Crystal record: Rh3Si (I4/mcm)

This crystal was derived from Ir3Si (I4/mcm) by replacing Ir by Rh.

Our DFT code relaxed the cell in PBEsol, with our DFT code's soft PAW datasets, plane waves to 420 eV, Gaussian smearing of 0.1 eV. A copy was also relaxed with the machine-learned potential PET-OMAD-S.

Computing times, on virtual CPUs of a shared AMD EPYC server
Method | k-points | One run
PBEsol (our DFT code) | 10×10×10 | 53 s on 1 CPU
MS-PBEl (VASP) | 10×10×10 | not given
r2SCAN (VASP) | 10×10×10 | not given
HSE06 (our DFT code) | 8×8×8 | 37 s on 8 CPUs
RPA@r2SCAN (VASP) | n/a | not given
PET-OMAD-S | n/a | under 1 s on 1 CPU
One run is the wall time to compute the 8-atom cell from scratch, at fixed geometry with those k-points, plus any analysis of its bands, orbitals and charges, which differs between methods. The RPA's time for a cell covers about twenty starts of its program, on the primitive cell and several k-meshes, which count as one run.

The resistivity is only the part that phonons cause in a perfect, ordered crystal, by the Boltzmann equation with harmonic phonons and no thermal expansion. In tests, half of 74 compounds measured 1.1 to 2 times r2SCAN's value, or 1.2 to 2.1 times PBEsol's, in part from their defects. A quarter measured more, carbides often several times as much, and a few about a third less than was computed. The mean over directions is the inverse of the mean conductivity, and is near a polycrystal's value.

The crystal is tetragonal (I4/mcm). Its primitive cell in POSCAR format:
Rh3Si
1.0
-2.5722 2.5722 3.9766
2.5722 -2.5722 3.9766
2.5722 2.5722 -3.9766
Si Rh
2 6
Direct
0.75 0.25 0.5
0.25 0.75 0.5
0.25 0.25 0
0.75 0.75 0
0.6853 0.1853 0.8705
0.3147 0.8147 0.1295
0.1853 0.3147 0.5
0.8147 0.6853 0.5

Property | PBEsol | PET-OMAD-S
Formation energy (eV/atom) | −0.541 | −0.563
Volume per atom (Å³) | 13.16 | 13.11
Resistivity from phonons at 300 K (mean over directions), in μΩ cm | 50.9 | n/a
Bulk modulus (GPa) | 268 | 255

It has no band gap in PBEsol, and the states at the Fermi level are mainly Rh d. It has none in HSE06 either.

At 0 K, PBEsol finds no imaginary vibration in a supercell of 64 atoms. The RPA's numerical error is about 5 meV per atom in a crystal with a clear gap and 15 in one without, or at times three times that, so it doesn't resolve smaller differences. In RPA@r2SCAN (VASP), at the PBEsol geometry and so with some strain energy, this crystal's formation energy from the elements is −0.464 eV/atom.